BVCSn (P3m1)

This crystal was built from GaVCGe (P3m1; itself made from SiC by substitution) by replacing Ge by Sn, then replacing Ga by B.

VASP relaxed the cell in PBE, with PBE PAW potentials (B, C, V_sv, Sn_d), a 520 eV cutoff, Gaussian smearing of 0.1 eV. A copy was also relaxed with the machine-learned potential PET-OMat-S.

Computing times, on virtual CPUs of a shared server
Method | k-points | One run
PBE (VASP) | 14×14×6 | 59 s on 1 CPU
revTPSS (VASP) | 14×14×6 | 4 min on 1 CPU
PET-OMat-S | n/a | under 1 s on 1 CPU
One run is the wall time to compute the 4-atom cell from scratch, at fixed geometry with those k-points, plus any analysis of its bands, orbitals and charges, which differs between methods.

A machine-learned potential finds that this structure, once disturbed, distorts and gains at least 170 meV per atom. The density of states is a broadened average over interpolated bands, and can be 20% or more from the value at the Fermi level itself. The formation energy's elemental references include diamond-cubic C. The Fermi velocity is from interpolated bands, which at times puts it 10 to 20% too low.

The crystal is trigonal (P3m1). Its primitive cell in extended XYZ format, in Å:
4
Lattice="2.8625 0 0 -1.4312 2.479 0 0 0 7.5512" pbc="T T T"
C 0 1.653 6.798
V 0 1.653 4.891
B 1.431 0.826 6.723
Sn 1.431 0.826 2.353

At 0 K, PET-OMat-S finds it unstable, with imaginary vibration in a supercell of 64 atoms (down to 47i cm⁻¹). In PBE it is unstable against its elements.

Formation energy (eV/atom): PBE gives 0.238, PET-OMat-S gives 0.245
Volume per atom (Å³): PBE gives 13.40, PET-OMat-S gives 13.22
Bulk modulus (GPa): PET-OMat-S gives 90
Density of states at E_F (states/eV per atom): PBE gives 0.56
Mean Fermi velocity (10⁵ m/s): PBE gives 2.5

It has no band gap in PBE, and the states at the Fermi level are mainly V d. Local-orbital PBE in the program CP2K has no result, as it failed a test of convergence.